Relaxed structures: RuMnO4

The amount of Cl in RuMnO4 was varied, by putting it in place of one O atom (next to 1 Mn and 2 Ru) in cells of 24, 12 and 6 atoms. In each cell the atoms and the lattice relaxed.

RuMnO4 (Cmmm), spin-polarized, relaxed in PBEsol (VASP) (doubtful):
{"group": "Cmmm", "cell": {"a": 6.28, "b": 6.371, "c": 2.913}, "sites": [["Mn", "2c", 0, 0.5, 0.5], ["O", "4g", 0.1928, 0.5, 0], ["O", "4j", 0, 0.2055, 0.5], ["Ru", "2a", 0, 0, 0]]}

Cl substituting for O (next to 1 Mn and 2 Ru) in RuMnO4 (Cmmm), 6.25% Cl, spin-polarized, relaxed in PBEsol (VASP) (doubtful):
{"group": "Imm2", "cell": {"a": 6.282, "b": 11.681, "c": 6.609}, "sites": [["Cl", "2a", 0, 0, 0.7855], ["Mn", "2a", 0, 0, 0.4546], ["Mn", "2b", 0, 0.5, 0.5078], ["Mn", "4d", 0, 0.2507, 0.5051], ["O", "2a", 0, 0, 0.1859], ["O", "2b", 0, 0.5, 0.2047], ["O", "2b", 0, 0.5, 0.8013], ["O", "4d", 0, 0.2533, 0.793], ["O", "4d", 0, 0.2584, 0.2206], ["O", "8e", 0.1924, 0.1251, 0.4872], ["O", "8e", 0.1924, 0.3731, 0.5104], ["Ru", "4d", 0, 0.1392, 0.0139], ["Ru", "4d", 0, 0.3751, 0.0023]]}

Cl substituting for O (next to 1 Mn and 2 Ru) in RuMnO4 (Cmmm), 12.5% Cl, spin-polarized, relaxed in PBEsol (VASP) (doubtful):
12
Lattice="-3.4333 -3.1413 -2.9253 -3.4333 3.1413 -2.9253 3.4333 3.1413 -2.9253" pbc="T T T"
O -2.116 3.141 -7.313
O -3.451 1.207 -5.813
Ru -3.309 3.141 -5.714
Mn -3.726 0 -4.388
Cl -1.458 0 -4.388
O -1.854 3.141 -4.388
Mn 0.075 3.141 -4.388
Ru -3.309 3.141 -3.062
O -3.451 -1.207 -2.963
O -3.451 1.207 -2.963
O -0.018 1.934 -2.888
O -1.398 0 -1.463

Cl substituting for O (next to 1 Mn and 2 Ru) in RuMnO4 (Cmmm), 25% Cl, spin-polarized, relaxed in PBEsol (VASP) (doubtful):
6
Lattice="0 0 -2.9391 -3.7784 -3.1288 0 -3.7784 3.1288 0" pbc="T T T"
O -5.954 0 -1.47
Mn -4.048 0 -1.47
Cl -1.564 0 -1.47
O -3.802 -1.202 0
Ru -7.278 0 0
O -3.802 1.202 0
